Relaxed structures: Pt3SSe5

In Pt3SSe5, every Pt atom was replaced by Ti, Zr or Sn. Each began in the structure of Pt3SSe5, and the atoms and the lattice relaxed within its symmetry.

Pt3SSe5 (P3m1), relaxed in r2SCAN+D3(BJ) (our DFT code):
{"group": "P3m1", "cell": {"a": 3.697, "c": 15.673}, "sites": [["Pt", "1b", "1/3", "2/3", 0.3324], ["Pt", "1b", "1/3", "2/3", 0.6732], ["Pt", "1b", "1/3", "2/3", 0.9919], ["S", "1a", 0, 0, 0.9171], ["Se", "1a", 0, 0, 0.2486], ["Se", "1a", 0, 0, 0.5894], ["Se", "1c", "2/3", "1/3", 0.0744], ["Se", "1c", "2/3", "1/3", 0.4162], ["Se", "1c", "2/3", "1/3", 0.7568]]}

Pt3SSe5 (P3m1), relaxed in rVV10 (our DFT code):
{"group": "P3m1", "cell": {"a": 3.792, "c": 15.403}, "sites": [["Pt", "1b", "1/3", "2/3", 0.3323], ["Pt", "1b", "1/3", "2/3", 0.6718], ["Pt", "1b", "1/3", "2/3", 0.9932], ["S", "1a", 0, 0, 0.9159], ["Se", "1a", 0, 0, 0.2456], ["Se", "1a", 0, 0, 0.5852], ["Se", "1c", "2/3", "1/3", 0.0785], ["Se", "1c", "2/3", "1/3", 0.4191], ["Se", "1c", "2/3", "1/3", 0.7584]]}

Pt3SSe5 (P3m1), relaxed in optB88-vdW (VASP):
{"group": "P3m1", "cell": {"a": 3.762, "c": 15.361}, "sites": [["Pt", "1b", "1/3", "2/3", 0.3324], ["Pt", "1b", "1/3", "2/3", 0.6722], ["Pt", "1b", "1/3", "2/3", 0.9928], ["S", "1a", 0, 0, 0.9158], ["Se", "1a", 0, 0, 0.246], ["Se", "1a", 0, 0, 0.5859], ["Se", "1c", "2/3", "1/3", 0.0778], ["Se", "1c", "2/3", "1/3", 0.4189], ["Se", "1c", "2/3", "1/3", 0.7584]]}

Pt3SSe5 (P3m1), relaxed in optPBE-vdW (VASP):
{"group": "P3m1", "cell": {"a": 3.757, "c": 16.221}, "sites": [["Pt", "1b", "1/3", "2/3", 0.3323], ["Pt", "1b", "1/3", "2/3", 0.6728], ["Pt", "1b", "1/3", "2/3", 0.9924], ["S", "1a", 0, 0, 0.919], ["Se", "1a", 0, 0, 0.2499], ["Se", "1a", 0, 0, 0.5903], ["Se", "1c", "2/3", "1/3", 0.0734], ["Se", "1c", "2/3", "1/3", 0.4148], ["Se", "1c", "2/3", "1/3", 0.755]]}

Pt3SSe5 (P3m1), relaxed in r2SCAN+rVV10 (VASP):
{"group": "P3m1", "cell": {"a": 3.702, "c": 15.817}, "sites": [["Pt", "1b", "1/3", "2/3", 0.3323], ["Pt", "1b", "1/3", "2/3", 0.6734], ["Pt", "1b", "1/3", "2/3", 0.9918], ["S", "1a", 0, 0, 0.9176], ["Se", "1a", 0, 0, 0.249], ["Se", "1a", 0, 0, 0.5901], ["Se", "1c", "2/3", "1/3", 0.0738], ["Se", "1c", "2/3", "1/3", 0.4156], ["Se", "1c", "2/3", "1/3", 0.7565]]}

Pt3SSe5 (P3m1), relaxed in HSE06+D3(BJ) (our DFT code) (doubtful: it relaxed to a cell whose proportions differ from the given one's by over 8%):
{"group": "P3m1", "cell": {"a": 3.685, "c": 14.322}, "sites": [["Pt", "1b", "1/3", "2/3", 0.3321], ["Pt", "1b", "1/3", "2/3", 0.6716], ["Pt", "1b", "1/3", "2/3", 0.9934], ["S", "1a", 0, 0, 0.9135], ["Se", "1a", 0, 0, 0.2426], ["Se", "1a", 0, 0, 0.5823], ["Se", "1c", "2/3", "1/3", 0.0815], ["Se", "1c", "2/3", "1/3", 0.4217], ["Se", "1c", "2/3", "1/3", 0.7611]]}

Pt3SSe5 (P3m1), relaxed in rev-vdW-DF2 (CP2K):
{"group": "P3m1", "cell": {"a": 3.753, "c": 15.331}, "sites": [["Pt", "1b", "1/3", "2/3", 0.3324], ["Pt", "1b", "1/3", "2/3", 0.6728], ["Pt", "1b", "1/3", "2/3", 0.9918], ["S", "1a", 0, 0, 0.9152], ["Se", "1a", 0, 0, 0.2459], ["Se", "1a", 0, 0, 0.5864], ["Se", "1c", "2/3", "1/3", 0.0773], ["Se", "1c", "2/3", "1/3", 0.419], ["Se", "1c", "2/3", "1/3", 0.7592]]}

Ti3SSe5 (P3m1), relaxed in r2SCAN+D3(BJ) (our DFT code):
{"group": "P3m1", "cell": {"a": 3.509, "c": 18.017}, "sites": [["S", "1a", 0, 0, 0.9192], ["Se", "1a", 0, 0, 0.2477], ["Se", "1a", 0, 0, 0.5853], ["Se", "1c", "2/3", "1/3", 0.0796], ["Se", "1c", "2/3", "1/3", 0.4178], ["Se", "1c", "2/3", "1/3", 0.7553], ["Ti", "1b", "1/3", "2/3", 0.3326], ["Ti", "1b", "1/3", "2/3", 0.6703], ["Ti", "1b", "1/3", "2/3", 0.9923]]}

Ti3SSe5 (P3m1), relaxed in optPBE-vdW (VASP):
{"group": "P3m1", "cell": {"a": 3.543, "c": 18.595}, "sites": [["S", "1a", 0, 0, 0.9204], ["Se", "1a", 0, 0, 0.2492], ["Se", "1a", 0, 0, 0.5864], ["Se", "1c", "2/3", "1/3", 0.0783], ["Se", "1c", "2/3", "1/3", 0.4168], ["Se", "1c", "2/3", "1/3", 0.754], ["Ti", "1b", "1/3", "2/3", 0.3329], ["Ti", "1b", "1/3", "2/3", 0.6702], ["Ti", "1b", "1/3", "2/3", 0.9917]]}

Ti3SSe5 (P3m1), relaxed in HSE06+D3(BJ) (our DFT code):
{"group": "P3m1", "cell": {"a": 3.448, "c": 17.321}, "sites": [["S", "1a", 0, 0, 0.9162], ["Se", "1a", 0, 0, 0.244], ["Se", "1a", 0, 0, 0.5814], ["Se", "1c", "2/3", "1/3", 0.0834], ["Se", "1c", "2/3", "1/3", 0.4211], ["Se", "1c", "2/3", "1/3", 0.7585], ["Ti", "1b", "1/3", "2/3", 0.3325], ["Ti", "1b", "1/3", "2/3", 0.6699], ["Ti", "1b", "1/3", "2/3", 0.993]]}

Zr3SSe5 (P3m1), relaxed in optPBE-vdW (VASP):
{"group": "P3m1", "cell": {"a": 3.794, "c": 18.846}, "sites": [["S", "1a", 0, 0, 0.9204], ["Se", "1a", 0, 0, 0.2476], ["Se", "1a", 0, 0, 0.5846], ["Se", "1c", "2/3", "1/3", 0.0801], ["Se", "1c", "2/3", "1/3", 0.4174], ["Se", "1c", "2/3", "1/3", 0.7544], ["Zr", "1b", "1/3", "2/3", 0.3325], ["Zr", "1b", "1/3", "2/3", 0.6695], ["Zr", "1b", "1/3", "2/3", 0.9936]]}

Sn3SSe5 (P3m1), relaxed in r2SCAN+D3(BJ) (our DFT code):
{"group": "P3m1", "cell": {"a": 3.797, "c": 18.545}, "sites": [["S", "1a", 0, 0, 0.9177], ["Se", "1a", 0, 0, 0.2471], ["Se", "1a", 0, 0, 0.585], ["Se", "1c", "2/3", "1/3", 0.0794], ["Se", "1c", "2/3", "1/3", 0.4178], ["Se", "1c", "2/3", "1/3", 0.7556], ["Sn", "1b", "1/3", "2/3", 0.3325], ["Sn", "1b", "1/3", "2/3", 0.6704], ["Sn", "1b", "1/3", "2/3", 0.9945]]}

Sn3SSe5 (P3m1), relaxed in optB88-vdW (VASP):
{"group": "P3m1", "cell": {"a": 3.864, "c": 18.245}, "sites": [["S", "1a", 0, 0, 0.9146], ["Se", "1a", 0, 0, 0.2441], ["Se", "1a", 0, 0, 0.5825], ["Se", "1c", "2/3", "1/3", 0.0818], ["Se", "1c", "2/3", "1/3", 0.4207], ["Se", "1c", "2/3", "1/3", 0.7589], ["Sn", "1b", "1/3", "2/3", 0.3325], ["Sn", "1b", "1/3", "2/3", 0.6709], ["Sn", "1b", "1/3", "2/3", 0.994]]}

Sn3SSe5 (P3m1), relaxed in optPBE-vdW (VASP):
{"group": "P3m1", "cell": {"a": 3.876, "c": 18.825}, "sites": [["S", "1a", 0, 0, 0.9173], ["Se", "1a", 0, 0, 0.2465], ["Se", "1a", 0, 0, 0.5847], ["Se", "1c", "2/3", "1/3", 0.0797], ["Se", "1c", "2/3", "1/3", 0.4182], ["Se", "1c", "2/3", "1/3", 0.7562], ["Sn", "1b", "1/3", "2/3", 0.3324], ["Sn", "1b", "1/3", "2/3", 0.6706], ["Sn", "1b", "1/3", "2/3", 0.9944]]}

Sn3SSe5 (P3m1), relaxed in r2SCAN+rVV10 (VASP):
{"group": "P3m1", "cell": {"a": 3.799, "c": 18.603}, "sites": [["S", "1a", 0, 0, 0.918], ["Se", "1a", 0, 0, 0.2469], ["Se", "1a", 0, 0, 0.5848], ["Se", "1c", "2/3", "1/3", 0.0797], ["Se", "1c", "2/3", "1/3", 0.4176], ["Se", "1c", "2/3", "1/3", 0.7556], ["Sn", "1b", "1/3", "2/3", 0.3323], ["Sn", "1b", "1/3", "2/3", 0.6703], ["Sn", "1b", "1/3", "2/3", 0.9948]]}

Sn3SSe5 (P3m1), relaxed in HSE06+D3(BJ) (our DFT code):
{"group": "P3m1", "cell": {"a": 3.755, "c": 17.793}, "sites": [["S", "1a", 0, 0, 0.9153], ["Se", "1a", 0, 0, 0.2441], ["Se", "1a", 0, 0, 0.5816], ["Se", "1c", "2/3", "1/3", 0.0825], ["Se", "1c", "2/3", "1/3", 0.4209], ["Se", "1c", "2/3", "1/3", 0.7583], ["Sn", "1b", "1/3", "2/3", 0.3326], ["Sn", "1b", "1/3", "2/3", 0.6701], ["Sn", "1b", "1/3", "2/3", 0.9946]]}

Sn3SSe5 (P3m1), relaxed in rev-vdW-DF2 (CP2K):
{"group": "P3m1", "cell": {"a": 3.894, "c": 18.022}, "sites": [["S", "1a", 0, 0, 0.9112], ["Se", "1a", 0, 0, 0.2427], ["Se", "1a", 0, 0, 0.5826], ["Se", "1c", "2/3", "1/3", 0.0815], ["Se", "1c", "2/3", "1/3", 0.4223], ["Se", "1c", "2/3", "1/3", 0.762], ["Sn", "1b", "1/3", "2/3", 0.3326], ["Sn", "1b", "1/3", "2/3", 0.6726], ["Sn", "1b", "1/3", "2/3", 0.9924]]}

Sn3SSe5 (P3m1), held on the lattice of Pt3SSe5, relaxed in r2SCAN+D3(BJ) (our DFT code):
{"group": "P3m1", "cell": {"a": 3.697, "c": 15.673}, "sites": [["S", "1a", 0, 0, 0.9047], ["Se", "1a", 0, 0, 0.2338], ["Se", "1a", 0, 0, 0.5732], ["Se", "1c", "2/3", "1/3", 0.0909], ["Se", "1c", "2/3", "1/3", 0.4307], ["Se", "1c", "2/3", "1/3", 0.7696], ["Sn", "1b", "1/3", "2/3", 0.3323], ["Sn", "1b", "1/3", "2/3", 0.6717], ["Sn", "1b", "1/3", "2/3", 0.9931]]}

Sn3SSe5 (P3m1), held on the lattice of Pt3SSe5, relaxed in rVV10 (our DFT code):
{"group": "P3m1", "cell": {"a": 3.792, "c": 15.391}, "sites": [["S", "1a", 0, 0, 0.9009], ["Se", "1a", 0, 0, 0.2298], ["Se", "1a", 0, 0, 0.5692], ["Se", "1c", "2/3", "1/3", 0.0947], ["Se", "1c", "2/3", "1/3", 0.435], ["Se", "1c", "2/3", "1/3", 0.7734], ["Sn", "1b", "1/3", "2/3", 0.3323], ["Sn", "1b", "1/3", "2/3", 0.672], ["Sn", "1b", "1/3", "2/3", 0.9927]]}

Sn3SSe5 (P3m1), held on the lattice of Pt3SSe5, relaxed in optPBE-vdW (VASP):
{"group": "P3m1", "cell": {"a": 3.757, "c": 16.238}, "sites": [["S", "1a", 0, 0, 0.905], ["Se", "1a", 0, 0, 0.2339], ["Se", "1a", 0, 0, 0.5729], ["Se", "1c", "2/3", "1/3", 0.0912], ["Se", "1c", "2/3", "1/3", 0.4308], ["Se", "1c", "2/3", "1/3", 0.7692], ["Sn", "1b", "1/3", "2/3", 0.3324], ["Sn", "1b", "1/3", "2/3", 0.6714], ["Sn", "1b", "1/3", "2/3", 0.9933]]}

Sn3SSe5 (P3m1), held on the lattice of Pt3SSe5, relaxed in HSE06+D3(BJ) (our DFT code) (doubtful: it relaxed to a cell whose proportions differ from the given one's by over 8%):
{"group": "P3m1", "cell": {"a": 3.685, "c": 14.32}, "sites": [["S", "1a", 0, 0, 0.8996], ["Se", "1a", 0, 0, 0.229], ["Se", "1a", 0, 0, 0.5697], ["Se", "1c", "2/3", "1/3", 0.094], ["Se", "1c", "2/3", "1/3", 0.4355], ["Se", "1c", "2/3", "1/3", 0.7754], ["Sn", "1b", "1/3", "2/3", 0.3323], ["Sn", "1b", "1/3", "2/3", 0.673], ["Sn", "1b", "1/3", "2/3", 0.9915]]}
